Relaxed structures: Sc2HfTe4

In Sc2HfTe4, every Hf atom was replaced by Ti, Zr or Sn. Each began in the structure of Sc2HfTe4, and the atoms and the lattice relaxed within its symmetry.

Sc2HfTe4 (Cmmm), relaxed in r2SCAN+SOC (our DFT code):
{"group": "Cmmm", "cell": {"a": 8.386, "b": 11.548, "c": 4.061}, "sites": [["Hf", "2c", 0, 0.5, 0.5], ["Sc", "4e", 0.25, 0.25, 0], ["Te", "4g", 0.2499, 0, 0], ["Te", "4j", 0, 0.2446, 0.5]]}

Sc2HfTe4 (Cmmm), relaxed in r2SCAN-L (VASP):
{"group": "Cmmm", "cell": {"a": 8.373, "b": 11.535, "c": 4.058}, "sites": [["Hf", "2c", 0, 0.5, 0.5], ["Sc", "4e", 0.25, 0.25, 0], ["Te", "4g", 0.2497, 0, 0], ["Te", "4j", 0, 0.2445, 0.5]]}

Sc2HfTe4 (Cmmm), relaxed in HSE12 (our DFT code):
{"group": "Cmmm", "cell": {"a": 8.348, "b": 11.472, "c": 4.031}, "sites": [["Hf", "2c", 0, 0.5, 0.5], ["Sc", "4e", 0.25, 0.25, 0], ["Te", "4g", 0.248, 0, 0], ["Te", "4j", 0, 0.2432, 0.5]]}

Sc2HfTe4 (Cmmm), relaxed in WC (SIESTA):
{"group": "Cmmm", "cell": {"a": 8.274, "b": 11.396, "c": 4.008}, "sites": [["Hf", "2c", 0, 0.5, 0.5], ["Sc", "4e", 0.25, 0.25, 0], ["Te", "4g", 0.2443, 0, 0], ["Te", "4j", 0, 0.2411, 0.5]]}

Sc2TiTe4 (Cmmm), spin-polarized, relaxed in PBEsol (our DFT code):
{"group": "Cmmm", "cell": {"a": 8.241, "b": 11.29, "c": 3.971}, "sites": [["Sc", "4e", 0.25, 0.25, 0], ["Te", "4g", 0.2447, 0.5, 0], ["Te", "4j", 0, 0.2454, 0.5], ["Ti", "2c", 0, 0.5, 0.5]]}

Sc2TiTe4 (Cmmm), spin-polarized, relaxed in HSE06 (our DFT code):
{"group": "Cmmm", "cell": {"a": 8.339, "b": 11.458, "c": 4.07}, "sites": [["Sc", "4e", 0.25, 0.25, 0], ["Te", "4g", 0.2423, 0.5, 0], ["Te", "4j", 0, 0.2453, 0.5], ["Ti", "2c", 0, 0.5, 0.5]]}

Sc2TiTe4 (Cmmm), spin-polarized, relaxed in HSE12 (our DFT code):
{"group": "Cmmm", "cell": {"a": 8.342, "b": 11.419, "c": 4.096}, "sites": [["Sc", "4e", 0.25, 0.25, 0], ["Te", "4g", 0.2436, 0.5, 0], ["Te", "4j", 0, 0.2439, 0.5], ["Ti", "2c", 0, 0.5, 0.5]]}

Sc2ZrTe4 (Cmmm), relaxed in PBEsol (our DFT code):
{"group": "Cmmm", "cell": {"a": 8.285, "b": 11.343, "c": 3.98}, "sites": [["Sc", "4e", 0.25, 0.25, 0], ["Te", "4g", 0.2415, 0, 0], ["Te", "4j", 0, 0.2389, 0.5], ["Zr", "2c", 0, 0.5, 0.5]]}

Sc2ZrTe4 (Cmmm), relaxed in HSE06 (our DFT code):
{"group": "Cmmm", "cell": {"a": 8.374, "b": 11.461, "c": 4.034}, "sites": [["Sc", "4e", 0.25, 0.25, 0], ["Te", "4g", 0.2456, 0, 0], ["Te", "4j", 0, 0.241, 0.5], ["Zr", "2c", 0, 0.5, 0.5]]}

Sc2ZrTe4 (Cmmm), relaxed in HSE12 (our DFT code):
{"group": "Cmmm", "cell": {"a": 8.366, "b": 11.454, "c": 4.031}, "sites": [["Sc", "4e", 0.25, 0.25, 0], ["Te", "4g", 0.2456, 0, 0], ["Te", "4j", 0, 0.2411, 0.5], ["Zr", "2c", 0, 0.5, 0.5]]}

Sc2SnTe4 (Cmmm), relaxed in PBEsol (our DFT code):
{"group": "Cmmm", "cell": {"a": 8.268, "b": 11.584, "c": 4.153}, "sites": [["Sc", "4e", 0.25, 0.25, 0], ["Sn", "2c", 0, 0.5, 0.5], ["Te", "4g", 0.23, 0, 0], ["Te", "4j", 0, 0.2388, 0.5]]}

Sc2SnTe4 (Cmmm), relaxed in r2SCAN+SOC (our DFT code):
{"group": "Cmmm", "cell": {"a": 8.463, "b": 11.681, "c": 4.248}, "sites": [["Sc", "4e", 0.25, 0.25, 0], ["Sn", "2c", 0, 0.5, 0.5], ["Te", "4g", 0.2385, 0, 0], ["Te", "4j", 0, 0.2404, 0.5]]}

Sc2SnTe4 (Cmmm), relaxed in r2SCAN-L (VASP):
{"group": "Cmmm", "cell": {"a": 8.436, "b": 11.66, "c": 4.244}, "sites": [["Sc", "4e", 0.25, 0.25, 0], ["Sn", "2c", 0, 0.5, 0.5], ["Te", "4g", 0.2371, 0, 0], ["Te", "4j", 0, 0.2397, 0.5]]}

Sc2SnTe4 (Cmmm), relaxed in HSE06 (our DFT code):
{"group": "Cmmm", "cell": {"a": 8.451, "b": 11.608, "c": 4.229}, "sites": [["Sc", "4e", 0.25, 0.25, 0], ["Sn", "2c", 0, 0.5, 0.5], ["Te", "4g", 0.237, 0, 0], ["Te", "4j", 0, 0.2384, 0.5]]}

Sc2SnTe4 (Cmmm), relaxed in HSE12 (our DFT code):
{"group": "Cmmm", "cell": {"a": 8.46, "b": 11.565, "c": 4.249}, "sites": [["Sc", "4e", 0.25, 0.25, 0], ["Sn", "2c", 0, 0.5, 0.5], ["Te", "4g", 0.238, 0, 0], ["Te", "4j", 0, 0.2375, 0.5]]}

Sc2SnTe4 (Cmmm), relaxed in WC (SIESTA):
{"group": "Cmmm", "cell": {"a": 8.295, "b": 11.637, "c": 4.175}, "sites": [["Sc", "4e", 0.25, 0.25, 0], ["Sn", "2c", 0, 0.5, 0.5], ["Te", "4g", 0.2281, 0, 0], ["Te", "4j", 0, 0.2375, 0.5]]}

Sc2TiTe4 (Cmmm), held on the lattice of Sc2HfTe4, spin-polarized, relaxed in r2SCAN (our DFT code):
{"group": "Cmmm", "cell": {"a": 8.387, "b": 11.55, "c": 4.063}, "sites": [["Sc", "4e", 0.25, 0.25, 0], ["Te", "4g", 0.2411, 0.5, 0], ["Te", "4j", 0, 0.2469, 0.5], ["Ti", "2c", 0, 0.5, 0.5]]}

Sc2TiTe4 (Cmmm), held on the lattice of Sc2HfTe4, spin-polarized, relaxed in PBEsol (our DFT code):
{"group": "Cmmm", "cell": {"a": 8.262, "b": 11.351, "c": 3.982}, "sites": [["Sc", "4e", 0.25, 0.25, 0], ["Te", "4g", 0.2439, 0.5, 0], ["Te", "4j", 0, 0.2463, 0.5], ["Ti", "2c", 0, 0.5, 0.5]]}

Sc2TiTe4 (Cmmm), held on the lattice of Sc2HfTe4, spin-polarized, relaxed in HSE06 (our DFT code):
{"group": "Cmmm", "cell": {"a": 8.357, "b": 11.478, "c": 4.034}, "sites": [["Sc", "4e", 0.25, 0.25, 0], ["Te", "4g", 0.2427, 0.5, 0], ["Te", "4j", 0, 0.2456, 0.5], ["Ti", "2c", 0, 0.5, 0.5]]}

Sc2TiTe4 (Cmmm), held on the lattice of Sc2HfTe4, spin-polarized, relaxed in HSE12 (our DFT code):
{"group": "Cmmm", "cell": {"a": 8.347, "b": 11.472, "c": 4.031}, "sites": [["Sc", "4e", 0.25, 0.25, 0], ["Te", "4g", 0.2447, 0.5, 0], ["Te", "4j", 0, 0.2449, 0.5], ["Ti", "2c", 0, 0.5, 0.5]]}
